Relaxed structures: Ti2MoPd

One point defect at a time was put into Ti2MoPd: Pd-on-Ti antisite; Pd vacancy. The perfect cell has 32 atoms. Its lattice was held, and the atoms relaxed.

Ti2MoPd (Fm-3m), relaxed in r2SCAN:
{"group": "Fm-3m", "cell": {"a": 6.266}, "sites": [["Mo", "4a", 0, 0, 0], ["Pd", "4b", 0, 0, 0.5], ["Ti", "8c", 0.25, 0.25, 0.25]]}

Ti2MoPd (Fm-3m), relaxed in PBEsol:
{"group": "Fm-3m", "cell": {"a": 6.218}, "sites": [["Mo", "4a", 0, 0, 0], ["Pd", "4b", 0, 0, 0.5], ["Ti", "8c", 0.25, 0.25, 0.25]]}

Ti2MoPd (Fm-3m), relaxed in r2SCAN+SOC:
{"group": "Fm-3m", "cell": {"a": 6.266}, "sites": [["Mo", "4a", 0, 0, 0], ["Pd", "4b", 0, 0, 0.5], ["Ti", "8c", 0.25, 0.25, 0.25]]}

A neutral Pd-on-Ti antisite in Ti2MoPd (Fm-3m), 32-atom cell, relaxed in r2SCAN:
{"group": "F-43m", "cell": {"a": 12.532}, "sites": [["Mo", "16e", 0.1238, 0.1238, 0.6238], ["Mo", "16e", 0.1251, 0.1251, 0.1251], ["Pd", "4a", 0, 0, 0], ["Pd", "16e", 0.1256, 0.1256, 0.3744], ["Pd", "16e", 0.1281, 0.1281, 0.8719], ["Ti", "4b", 0, 0, 0.5], ["Ti", "4c", 0.25, 0.25, 0.25], ["Ti", "4d", 0.25, 0.25, 0.75], ["Ti", "24f", 0, 0, 0.2469], ["Ti", "24g", 0.0019, 0.25, 0.25]]}

A neutral Pd-on-Ti antisite in Ti2MoPd (Fm-3m), 32-atom cell, relaxed in PBEsol:
{"group": "F-43m", "cell": {"a": 12.436}, "sites": [["Mo", "16e", 0.124, 0.124, 0.624], ["Mo", "16e", 0.1254, 0.1254, 0.1254], ["Pd", "4a", 0, 0, 0], ["Pd", "16e", 0.1254, 0.1254, 0.3746], ["Pd", "16e", 0.1279, 0.1279, 0.8721], ["Ti", "4b", 0, 0, 0.5], ["Ti", "4c", 0.25, 0.25, 0.25], ["Ti", "4d", 0.25, 0.25, 0.75], ["Ti", "24f", 0, 0, 0.2468], ["Ti", "24g", 0.002, 0.25, 0.25]]}

A neutral Pd-on-Ti antisite in Ti2MoPd (Fm-3m), 32-atom cell, relaxed in r2SCAN+SOC:
{"group": "F-43m", "cell": {"a": 12.532}, "sites": [["Mo", "16e", 0.1238, 0.1238, 0.6238], ["Mo", "16e", 0.1251, 0.1251, 0.1251], ["Pd", "4a", 0, 0, 0], ["Pd", "16e", 0.1256, 0.1256, 0.3744], ["Pd", "16e", 0.1281, 0.1281, 0.8719], ["Ti", "4b", 0, 0, 0.5], ["Ti", "4c", 0.25, 0.25, 0.25], ["Ti", "4d", 0.25, 0.25, 0.75], ["Ti", "24f", 0, 0, 0.2469], ["Ti", "24g", 0.0019, 0.25, 0.25]]}

A neutral Pd vacancy in Ti2MoPd (Fm-3m), 32-atom cell, relaxed in r2SCAN:
{"group": "Fm-3m", "cell": {"a": 12.532}, "sites": [["Mo", "8c", 0.25, 0.25, 0.25], ["Mo", "24e", 0, 0, 0.2486], ["Pd", "4a", 0, 0, 0], ["Pd", "24d", 0, 0.25, 0.25], ["Ti", "32f", 0.1212, 0.1212, 0.3788], ["Ti", "32f", 0.126, 0.126, 0.126]]}

A neutral Pd vacancy in Ti2MoPd (Fm-3m), 32-atom cell, relaxed in PBEsol:
{"group": "Fm-3m", "cell": {"a": 12.436}, "sites": [["Mo", "8c", 0.25, 0.25, 0.25], ["Mo", "24e", 0, 0, 0.2487], ["Pd", "4a", 0, 0, 0], ["Pd", "24d", 0, 0.25, 0.25], ["Ti", "32f", 0.1213, 0.1213, 0.3787], ["Ti", "32f", 0.1258, 0.1258, 0.1258]]}

A neutral Pd vacancy in Ti2MoPd (Fm-3m), 32-atom cell, relaxed in r2SCAN+SOC:
{"group": "Fm-3m", "cell": {"a": 12.532}, "sites": [["Mo", "8c", 0.25, 0.25, 0.25], ["Mo", "24e", 0, 0, 0.2486], ["Pd", "4a", 0, 0, 0], ["Pd", "24d", 0, 0.25, 0.25], ["Ti", "32f", 0.1212, 0.1212, 0.3788], ["Ti", "32f", 0.126, 0.126, 0.126]]}
